Crystal record: AlSnSe2 (I4/mcm)

This crystal was built from AlSnS2 (I4/mcm) by replacing S by Se.

Our DFT code relaxed the cell in r2SCAN, with our DFT code's soft PAW datasets, plane waves to 500 eV, Gaussian smearing of 0.1 eV. A copy was also relaxed with PBEsol (our DFT code), the machine-learned potential MACE-MPA-0 and TM (VASP).

Computing times, on virtual CPUs of a shared AMD EPYC server
Method | k-points | One run
r2SCAN (our DFT code) | 7×7×7 | 59 s on 1 CPU
PBEsol (our DFT code) | 7×7×7 | 35 s on 1 CPU
revTPSS (VASP) | 7×7×7 | not given
TM (VASP) | 7×7×7 | not given
HSE06 (our DFT code) | 6×6×6 | 60 s on 6 CPUs
MACE-MPA-0 | n/a | under 1 s on 1 CPU
One run is the wall time to compute the 8-atom cell from scratch, at fixed geometry with those k-points, plus any analysis of its bands, orbitals and charges, which differs between methods.

TM is Tao and Mo's meta-GGA, which comes from an expansion of the density matrix. The density of states is a broadened average over interpolated bands, and can be 20% or more from the value at the Fermi level itself.

The crystal is tetragonal (I4/mcm). Its primitive cell in POSCAR format:
AlSnSe2
1.0
-4.1212 4.1212 3.1209
4.1212 -4.1212 3.1209
4.1212 4.1212 -3.1209
Al Se Sn
2 4 2
Direct
0.25 0.75 0.5
0.75 0.25 0.5
0.1579 0.6579 0.8159
0.8421 0.3421 0.1841
0.6579 0.8421 0.5
0.3421 0.1579 0.5
0.5 0.5 0
0 0 0

Property | r2SCAN | PBEsol | MACE-MPA-0 | TM
Formation energy (eV/atom) | −0.672 | −0.588 | −0.645 | −0.591
Volume per atom (Å³) | 26.50 | 25.49 | 26.49 | 25.45
Bulk modulus (GPa) | n/a | 39 | 33 | n/a
Density of states within 0.4 eV of E_F (states/eV per atom) | 0.29 | 0.29 | n/a | 0.30
Shear modulus (GPa) | n/a | 14 | 22 | n/a
Debye temperature from elasticity (K) | n/a | 193 | 237 | n/a

It has no band gap in r2SCAN, and the states at the Fermi level are mainly Sn p. It has none in HSE06 either.

At 0 K, r2SCAN finds no imaginary vibration at the zone centre.